Computed properties of MnGa2S3O (P1)

This crystal was built from MnGa2S4 (I-4) by replacing 25% of the S by O in an ordered pattern.

How was it computed?
HSE06: hybrid DFT (our DFT code), gave the structure
r2SCAN: meta-GGA DFT (our DFT code), relaxed for itself
PBEsol: plane-wave DFT (our DFT code), relaxed for itself

Computing times, on virtual CPUs of a shared AMD EPYC server
Method | k-points | One run
HSE06 (our DFT code) | 3×3×3 | 97 s on 1 CPU
PBEsol (our DFT code) | 6×6×6 | 2.1 min on 1 CPU
r2SCAN (our DFT code) | 6×6×6 | 4.7 min on 1 CPU
mBJ (VASP) | 6×6×6 | not given
PBEsol+DMFT (w2dynamics) | 8×8×6 | not given
One run is the wall time to compute the 7-atom cell from scratch, at fixed geometry with those k-points, plus any analysis of its bands, orbitals and charges, which differs between methods. Semilocal runs correct the energies, forces and stresses of HSE06 (our DFT code) for a coarse k-mesh, and a single run's time leaves them out. DMFT's k-points and times are for primitive cells, which can have fewer atoms, and one run covers its bands and all the iterations of its loop.

The formation energy's elemental references include antiferromagnetic fcc Mn and the S8 molecule. The HSE06 k-mesh is coarse, which can put its gap about 0.05 eV off. Bulk MnGa2S3O was computed with parallel spins. At its relaxed geometry under PBEsol, the lower of two antiparallel starts ends within 15 meV per magnetic atom, so the true order is left open.

Where are the atoms?
The crystal is triclinic (P1). Its primitive cell in POSCAR format:
MnGa2S3O
1.0
2.4399 -2.7331 4.8731
-2.6741 2.5988 4.9259
-2.564 -2.7225 -4.802
O S Mn Ga
1 3 1 2
Direct
0.208 0.6731 0.0958
0.3762 0.3793 0.5015
0.5831 0.1183 0.9795
0.8578 0.8713 0.4667
0.0063 0.955 0.994
0.4785 0.5137 0.0026
0.24 0.7392 0.4599

What does the calculation predict?
Property | Method and value
Band gap (eV) | HSE06 gives 2.99, r2SCAN gives 2.18, PBEsol gives 1.24
Formation energy (eV/atom) | HSE06 gives −1.148, r2SCAN gives −1.173, PBEsol gives −0.883
Spin moment per atom (μB) | HSE06 gives 0.71, r2SCAN gives 0.71, PBEsol gives 0.71
Volume per atom (Å³) | HSE06 gives 19.98, r2SCAN gives 19.65, PBEsol gives 19.04

Dynamical mean-field theory (PBEsol+DMFT in w2dynamics; U = 6.8 eV and J = 0.76 eV on Mn d; a static U of 8 eV on O p and 3 eV on S p) describes the paramagnet at 600 K. Such results depend on U and J, and a gap is typically 0.6 eV off. The paramagnet is an insulator, whose gap is set by a wide band with few states. It has a gap of about 2.8 eV and unscreened d moments of up to 4.8 μB.

What is known of its stability?
At 0 K, HSE06 finds no imaginary vibration at the zone centre. Its HSE06 energy of mixing from MnGa2S4 and MnGa2O4 in the I-4 structure is +29 meV/atom.